Relaxed structures from a DFT study of interstitial B in AlF3 (R-3c)

They can include metastable forms and reference structures, such as a clean host or a free molecule. Learned potentials proposed many of the starting structures, and made any amorphous part.

A periodic cell (Al16BF48, charge -3), relaxed in DD-RSH-CAM:
65
Lattice="-4.884 -8.4593 0 -9.768 0 0 -4.884 -2.8198 -8.323" pbc="T T T"
Al -17.028 -7.055 -8.311
Al -12.204 -7.012 -8.312
Al -14.184 -2.644 -7.66
F -9.807 -9.425 -7.621
F -13.649 -4.303 -7.605
F -14.253 -9.827 -7.34
F -15.968 -8.024 -7.267
F -13.687 -7.374 -7.336
F -11.811 -5.573 -7.306
F -6.947 -5.61 -7.343
F -8.517 -3.7 -7.331
F -10.971 -3.278 -7.288
F -11.374 -7.895 -7.179
F -8.564 -7.495 -7.244
F -6.059 -3.252 -7.206
Al -14.556 -8.451 -6.253
Al -7.197 -4.217 -6.269
Al -12.266 -4.147 -6.278
Al -9.255 -8.739 -6.045
B -13.286 -2.38 -5.7
F -13.144 -8.915 -5.267
F -8.416 -5.1 -5.285
F -15.543 -9.453 -5.225
F -9.984 -7.051 -5.232
F -13.25 -5.277 -5.173
F -6.017 -4.931 -5.204
F -10.871 -4.695 -5.172
F -7.448 -2.814 -5.223
F -10.718 -9.27 -5.062
F -14.835 -7.13 -5.126
F -7.947 -8.177 -5.012
F -4.707 -2.995 -5.003
Al -17.064 -9.826 -4.257
Al -12.099 -9.869 -4.178
Al -9.749 -5.681 -4.219
Al -14.592 -5.66 -4.135
F -11.119 -2.496 -3.286
F -8.639 -1.948 -3.272
F -8.619 -6.575 -3.139
F -11.1 -6.183 -3.105
F -6.208 -6.106 -3.143
F -9.459 -4.288 -3.149
F -6.907 -8.556 -3.042
F -11.969 -8.509 -3.026
F -13.548 -6.635 -3.047
F -4.547 -4.313 -3.004
F -6.223 -2.348 -3.043
F -3.749 -1.802 -2.949
Al -9.771 -2.824 -2.165
Al -7.236 -7.086 -2.076
Al -4.826 -2.829 -2.066
Al -12.199 -7.083 -2.012
F -10.125 -1.472 -1.286
F -8.416 -8.007 -1.11
F -5.961 -7.522 -1.105
F -7.617 -5.622 -1.073
F -10.813 -3.856 -1.082
F -8.359 -3.299 -1.141
F -10.793 -7.512 -1.03
F -12.446 -5.648 -1.022
F -5.921 -3.768 -1.036
F -3.48 -3.303 -0.999
F -5.128 -1.437 -0.978
F -13.188 -7.976 -0.838
Al -9.681 -8.455 -0.009

A periodic cell (Al16BF48, charge -1), relaxed in r2SCAN:
65
Lattice="-4.884 -8.4593 0 -9.768 0 0 -4.884 -2.8198 -8.323" pbc="T T T"
Al -14.602 -2.844 -8.319
Al -9.736 -2.837 -8.315
F -13.634 -4.101 -7.518
F -14.194 -9.871 -7.29
F -9.285 -9.863 -7.272
F -16.05 -8.119 -7.291
F -11.138 -8.137 -7.349
F -13.604 -7.405 -7.28
F -8.734 -7.365 -7.33
F -11.703 -5.691 -7.311
F -6.877 -5.644 -7.32
F -8.695 -3.877 -7.275
F -11.151 -3.185 -7.327
F -6.262 -3.202 -7.289
Al -12.209 -4.308 -6.279
Al -14.628 -8.477 -6.232
Al -9.718 -8.406 -6.246
Al -7.277 -4.256 -6.244
F -10.202 -6.972 -5.259
F -15.604 -9.521 -5.189
F -10.824 -9.324 -5.204
F -13.203 -8.809 -5.195
F -8.311 -8.524 -5.16
F -13.189 -5.576 -5.233
F -8.322 -5.298 -5.219
F -5.94 -4.78 -5.207
F -10.72 -4.581 -5.215
B -13.032 -2.821 -5.203
F -7.624 -2.824 -5.204
F -4.641 -2.824 -5.201
F -15.078 -7.132 -5.145
Al -12.16 -9.85 -4.167
Al -14.603 -5.695 -4.159
Al -9.744 -5.627 -4.175
Al -7.325 -9.79 -4.12
F -11.768 -8.46 -3.089
F -6.813 -8.409 -3.09
F -13.625 -6.731 -3.064
F -8.719 -6.695 -3.124
F -11.167 -5.987 -3.116
F -6.26 -5.964 -3.063
F -9.308 -4.234 -3.118
F -4.401 -4.24 -3.131
F -11.154 -2.457 -3.077
F -6.257 -2.443 -3.123
F -8.697 -1.771 -3.138
F -3.862 -1.54 -2.879
Al -12.167 -7.053 -2.069
Al -7.288 -7.038 -2.061
Al -9.736 -2.808 -2.092
Al -4.832 -2.798 -2.085
F -10.722 -7.398 -1.057
F -5.869 -3.911 -1.096
F -8.302 -3.171 -1.059
F -3.407 -3.183 -1.056
F -10.185 -1.363 -1.121
F -13.174 -8.099 -1.022
F -8.303 -8.109 -1.025
F -5.871 -7.367 -0.984
F -12.573 -5.642 -1.038
F -7.752 -5.639 -1.042
F -10.724 -3.891 -1.033
F -5.308 -1.458 -0.964
Al -12.165 -4.231 -0.014
Al -7.288 -4.242 -0.021

A periodic cell (Al16BF48, charge +1), relaxed in DD-RSH-CAM:
65
Lattice="-4.884 -8.4593 0 -9.768 0 0 -4.884 -2.8198 -8.323" pbc="T T T"
Al -9.848 -11.246 -8.285
Al -7.353 -7.049 -8.304
F -11.125 -2.957 -7.576
F -11.34 -5.765 -7.462
F -14.246 -9.789 -7.38
F -6.477 -3.226 -7.364
F -11.103 -8.11 -7.34
F -15.962 -7.946 -7.297
F -7.139 -5.609 -7.277
F -9.501 -9.913 -7.196
F -8.671 -7.563 -7.242
F -13.464 -7.427 -7.159
F -8.992 -3.868 -7.138
F -13.982 -3.812 -6.955
Al -11.17 -4.337 -6.588
Al -9.785 -8.463 -6.203
Al -14.652 -8.446 -6.244
Al -7.385 -4.239 -6.201
B -13.003 -3.967 -5.916
F -15.836 -9.52 -5.316
F -10.918 -9.357 -5.184
F -10.069 -6.99 -5.226
F -13.442 -5.093 -5.159
F -5.986 -4.653 -5.207
F -7.676 -2.829 -5.188
F -13.388 -8.961 -5.144
F -8.451 -8.874 -5.099
F -14.984 -7.065 -5.148
F -8.262 -5.298 -5.065
F -10.426 -4.513 -5.086
F -13.098 -2.825 -5.061
Al -7.355 -9.851 -4.114
Al -4.997 -5.636 -4.101
Al -7.366 -1.414 -4.138
Al -9.666 -5.704 -4.031
F -11.196 -6.067 -3.212
F -11.11 -2.418 -3.191
F -6.905 -8.457 -3.129
F -12.019 -8.45 -3.1
F -13.649 -6.569 -3.073
F -6.35 -6.029 -3.1
F -4.607 -4.205 -3.134
F -6.22 -2.313 -3.144
F -8.68 -1.929 -3.064
F -8.724 -6.773 -3.044
F -3.751 -1.797 -2.968
F -9.394 -4.336 -2.921
Al -7.284 -7.081 -2.07
Al -12.239 -7.029 -2.085
Al -4.903 -2.821 -2.08
Al -9.76 -2.838 -2.025
F -10.695 -7.406 -1.25
F -6.027 -3.887 -1.212
F -5.89 -7.425 -1.056
F -8.225 -8.151 -1.024
F -7.707 -5.716 -1.01
F -12.468 -5.642 -1.028
F -10.904 -3.703 -1.018
F -3.608 -3.321 -0.985
F -10.044 -1.381 -1.005
F -5.184 -1.398 -1.022
F -13.245 -8.007 -0.914
F -8.408 -3.247 -0.896
Al -9.683 -8.325 -0.162
Al -7.284 -4.313 -0.035
